Crystal record: In3AlPNSb2 (Pm)

This crystal was derived from In3AlP2Sb2 (Pm; itself made from InSb by substitution) by replacing 50% of the P by N in an ordered pattern.

r2SCAN: meta-GGA DFT, gave the structure
HSE06: hybrid DFT, relaxed for itself
PBEsol: plane-wave DFT, relaxed for itself
MACE-MPA-0: machine-learned potential, relaxed for itself

Computing times, on virtual CPUs of a shared Intel Xeon server
Method | k-points | One run
r2SCAN | 6×9×5 | 4.1 min on 2 CPUs
PBEsol | 6×9×5 | 5.3 min on 1 CPU
r2SCAN+SOC | 6×9×5 | 13 min on 8 CPUs
HSE06 | 5×7×4 | 3.6 min on 8 CPUs
HSE12s | 5×7×4 | 3.4 min on 8 CPUs
MACE-MPA-0 | n/a | under 1 s on 1 CPU
One run is the wall time to compute the 8-atom cell from scratch, at fixed geometry with those k-points, plus any analysis of its bands, orbitals and charges, which differs between methods.

The formation energy's elemental references include orthorhombic P. HSE06 tends to make a metal's bands too wide and its moments too large, so a GGA is often nearer to measurement. The density of states is a broadened average over interpolated bands, and can be 20% or more from the value at the Fermi level itself.

Formation energy (eV/atom): r2SCAN gives −0.197, HSE06 gives −0.135, PBEsol gives −0.075, MACE-MPA-0 gives −0.104
Volume per atom (Å³): r2SCAN gives 24.98, HSE06 gives 24.83, PBEsol gives 24.56, MACE-MPA-0 gives 25.40
Bulk modulus (GPa): PBEsol gives 61, MACE-MPA-0 gives 57
Density of states within 0.4 eV of E_F (states/eV per atom): r2SCAN gives 0.11, HSE06 gives 0.08, PBEsol gives 0.15
Shear modulus (GPa): PBEsol gives 26, MACE-MPA-0 gives 20
Debye temperature from elasticity (K): PBEsol gives 245, MACE-MPA-0 gives 220

It has no band gap in r2SCAN. It has none in HSE06 or HSE12s either.

At 0 K, r2SCAN finds no imaginary vibration at the zone centre.

The crystal is monoclinic (Pm). Its primitive cell in extended XYZ format, in Å:
8
Lattice="5.7301 0 0.0527 0 4.118 0 0.0741 0 8.4709" pbc="T T T"
Al 2.884 2.059 6.815
N 1.63 2.059 8.206
P 4.177 0 6.711
In 0.541 0 8.213
In 2.587 2.059 1.695
In 5.458 0 4.543
Sb 4.429 0 1.981
Sb 1.585 2.059 4.401